Relaxed structures: Mn2Fe3Pd3Ni2

The amount of Pt in Mn2Fe3Pd3Ni2 was varied, by putting it in place of one Ni atom (next to 4 Fe, 4 Mn and 4 Ni) in cells of 40 and 20 atoms. In each cell the atoms and the lattice relaxed.

Pt substituting for Ni (next to 4 Fe, 4 Mn and 4 Ni) in Mn2Fe3Pd3Ni2 (P4mm), 12.5% Pt, spin-polarized, not the ground state, relaxed in PBEsol:
{"group": "I4mm", "cell": {"a": 5.388, "c": 35.302}, "sites": [["Fe", "8c", 0.2361, 0.2361, 0.0525], ["Fe", "8c", 0.2447, 0.2447, 0.6422], ["Fe", "8c", 0.2491, 0.2491, 0.2463], ["Mn", "8c", 0.2481, 0.2481, 0.9579], ["Mn", "8c", 0.2499, 0.2499, 0.8513], ["Ni", "2a", 0, 0, 0.0042], ["Ni", "2a", 0, 0, 0.0999], ["Ni", "2a", 0, 0, 0.5945], ["Ni", "4b", 0, 0.5, 0.0059], ["Ni", "4b", 0, 0.5, 0.0971], ["Pd", "2a", 0, 0, 0.1935], ["Pd", "2a", 0, 0, 0.2981], ["Pd", "2a", 0, 0, 0.4045], ["Pd", "2a", 0, 0, 0.6949], ["Pd", "2a", 0, 0, 0.7979], ["Pd", "2a", 0, 0, 0.9045], ["Pd", "4b", 0, 0.5, 0.1942], ["Pd", "4b", 0, 0.5, 0.298], ["Pd", "4b", 0, 0.5, 0.4047], ["Pt", "2a", 0, 0, 0.5078]]}

Pt substituting for Ni (next to 4 Fe, 4 Mn and 4 Ni) in Mn2Fe3Pd3Ni2 (P4mm), 25% Pt, spin-polarized, not the ground state, relaxed in PBEsol:
20
Lattice="-2.689 2.689 0 -2.689 -2.689 0 2.689 0 17.8929" pbc="T T T"
Pd -1.345 -1.345 1.7
Pd -1.345 1.345 1.704
Mn -2.689 0 3.589
Mn 0 0 3.589
Pd -1.345 -1.345 5.469
Pd -1.345 1.345 5.477
Mn -2.689 0 7.359
Mn 0 0 7.359
Pt -1.345 -1.345 9.146
Ni -1.345 1.345 9.153
Fe -2.689 0 10.882
Fe 0 0 10.882
Ni -1.345 -1.345 12.486
Ni -1.345 1.345 12.476
Fe -2.689 0 14.084
Fe 0 0 14.084
Pd -1.345 -1.345 15.927
Pd -1.345 1.345 15.924
Fe -2.689 0 17.767
Fe 0 0 17.767
